Relaxed structures: NiSi

Shear strain was applied to NiSi between [100] and [010]. The strain is the decrease of the right angle between them, in hundredths of a radian. Only the atoms relaxed in the strained cells.

NiSi (Pnma), +1.12% shear strain between [100] and [010], relaxed in PBE:
{"group": "P2_1/c", "cell": {"a": 3.357, "b": 5.618, "c": 5.186, "beta": 90.64}, "sites": [["Ni", "4e", 0.2498, 0.1882, 0.9921], ["Si", "4e", 0.2496, 0.5833, 0.8207]]}

NiSi (Pnma), +2.25% shear strain between [100] and [010], relaxed in PBE:
{"group": "P2_1/c", "cell": {"a": 3.357, "b": 5.618, "c": 5.186, "beta": 91.29}, "sites": [["Ni", "4e", 0.2497, 0.1882, 0.9921], ["Si", "4e", 0.2492, 0.5832, 0.8208]]}

NiSi (Pnma), +3.38% shear strain between [100] and [010], relaxed in PBE:
{"group": "P2_1/c", "cell": {"a": 3.357, "b": 5.618, "c": 5.187, "beta": 91.94}, "sites": [["Ni", "4e", 0.2496, 0.1882, 0.9923], ["Si", "4e", 0.2487, 0.5831, 0.8209]]}
